Relaxed structures: Ti2SiGe

The amount of Nb in Ti2SiGe was varied, by putting it in place of one Ti atom in cells of 32, 16 and 8 atoms. In each cell the atoms and the lattice relaxed.

Nb substituting for Ti in Ti2SiGe (Cmmm), 6.25% Nb, relaxed in PBEsol (GPAW):
{"group": "Fmm2", "cell": {"a": 8.738, "b": 14.528, "c": 15.062}, "sites": [["Ge", "8b", 0.25, 0.25, 0.2245], ["Ge", "8c", 0, 0.1248, 0.2251], ["Ge", "8c", 0, 0.1258, 0.7253], ["Ge", "8d", 0.2483, 0, 0.225], ["Nb", "4a", 0, 0, 0.5944], ["Si", "8b", 0.25, 0.25, 0.4746], ["Si", "8c", 0, 0.1248, 0.9745], ["Si", "8c", 0, 0.1271, 0.4735], ["Si", "8d", 0.2446, 0, 0.9742], ["Ti", "4a", 0, 0, 0.0957], ["Ti", "4a", 0, 0, 0.356], ["Ti", "4a", 0, 0, 0.8528], ["Ti", "8c", 0, 0.2497, 0.8534], ["Ti", "8c", 0, 0.2497, 0.5958], ["Ti", "16e", 0.2495, 0.1249, 0.0956], ["Ti", "16e", 0.2499, 0.1252, 0.8536]]}

Nb substituting for Ti in Ti2SiGe (Cmmm), 12.5% Nb, relaxed in PBEsol (GPAW):
16
Lattice="0 3.6236 4.4035 0 -3.6236 4.4035 7.5287 0 0" pbc="T T T"
Ti 1.737 0 0.223
Nb 5.781 0 0.223
Ti 1.824 -1.812 2.425
Ti 5.706 -1.812 2.425
Ge 3.761 0 2.377
Ti 1.824 1.812 2.425
Ti 5.706 1.812 2.425
Si 0.005 0 2.542
Ge 3.748 -1.834 4.627
Si 0.019 -1.744 4.627
Ti 1.893 0 4.627
Ti 5.638 0 4.627
Si 0.019 1.744 4.627
Ge 3.748 1.834 4.627
Si 0.005 0 6.712
Ge 3.761 0 6.877

Nb substituting for Ti in Ti2SiGe (Cmmm), 25% Nb, relaxed in PBEsol (GPAW):
8
Lattice="0 3.6063 0 0 0 -4.4879 -7.5082 0 0" pbc="T T T"
Ti -5.703 0 -4.26
Nb -1.809 0 -4.26
Si -7.468 1.803 -4.26
Ge -3.791 1.803 -4.26
Si -7.502 0 -2.016
Ge -3.758 0 -2.016
Ti -5.682 1.803 -2.016
Ti -1.829 1.803 -2.016
